Relaxed structures: Fe2PtPdSi2

Superlattices of Fe2PtPdSi2 and Fe2PtPdGe2 were built with (001) interfaces. Each has n planes of Si and then n of Ge, and n was varied. Each stands free: its atoms and lattice relaxed, so the two kinds of layer share one in-plane lattice. The two pure crystals are given unstrained, in the same structure.

Fe2PtPdSi2 (P4mm), spin-polarized, relaxed in WC (GPAW):
{"group": "P4mm", "cell": {"a": 3.539, "c": 6.181}, "sites": [["Fe", "2c", 0, 0.5, 0.0001], ["Pd", "1a", 0, 0, 0.366], ["Pt", "1b", 0.5, 0.5, 0.6379], ["Si", "1a", 0, 0, 0.7499], ["Si", "1b", 0.5, 0.5, 0.2495]]}

Fe2PtPdSi2 (P4mm), spin-polarized, relaxed in MS0 (VASP):
{"group": "P4mm", "cell": {"a": 3.498, "c": 6.343}, "sites": [["Fe", "2c", 0, 0.5, 0.0002], ["Pd", "1a", 0, 0, 0.3669], ["Pt", "1b", 0.5, 0.5, 0.6377], ["Si", "1a", 0, 0, 0.7366], ["Si", "1b", 0.5, 0.5, 0.2619]]}

Fe2PtPdSiGe (P4mm), 1 + 1 superlattice, spin-polarized, relaxed in WC (GPAW):
{"group": "P4mm", "cell": {"a": 3.574, "c": 6.269}, "sites": [["Fe", "2c", 0, 0.5, 0.0075], ["Ge", "1a", 0, 0, 0.7477], ["Pd", "1a", 0, 0, 0.3565], ["Pt", "1b", 0.5, 0.5, 0.6324], ["Si", "1b", 0.5, 0.5, 0.2518]]}

Fe2PtPdSiGe (P4mm), 1 + 1 superlattice, spin-polarized, relaxed in MS0 (VASP):
{"group": "P4mm", "cell": {"a": 3.533, "c": 6.416}, "sites": [["Fe", "2c", 0, 0.5, 0.0062], ["Ge", "1a", 0, 0, 0.7372], ["Pd", "1a", 0, 0, 0.3581], ["Pt", "1b", 0.5, 0.5, 0.6323], ["Si", "1b", 0.5, 0.5, 0.2635]]}

Fe2PtPdSiGe (P4mm), 2 + 2 superlattice, spin-polarized, relaxed in PBEsol (VASP):
{"group": "P4mm", "cell": {"a": 3.556, "c": 12.512}, "sites": [["Fe", "2c", 0, 0.5, 0.0001], ["Fe", "2c", 0, 0.5, 0.4999], ["Ge", "1a", 0, 0, 0.37], ["Ge", "1b", 0.5, 0.5, 0.6293], ["Pd", "1a", 0, 0, 0.1743], ["Pd", "1a", 0, 0, 0.6892], ["Pt", "1b", 0.5, 0.5, 0.3127], ["Pt", "1b", 0.5, 0.5, 0.8279], ["Si", "1a", 0, 0, 0.8779], ["Si", "1b", 0.5, 0.5, 0.1221]]}

Fe2PtPdGe2 (P4mm), spin-polarized, relaxed in WC (GPAW):
{"group": "P4mm", "cell": {"a": 3.618, "c": 6.322}, "sites": [["Fe", "2c", 0, 0.5, 0], ["Ge", "1a", 0, 0, 0.7436], ["Ge", "1b", 0.5, 0.5, 0.2552], ["Pd", "1a", 0, 0, 0.3563], ["Pt", "1b", 0.5, 0.5, 0.6483]]}
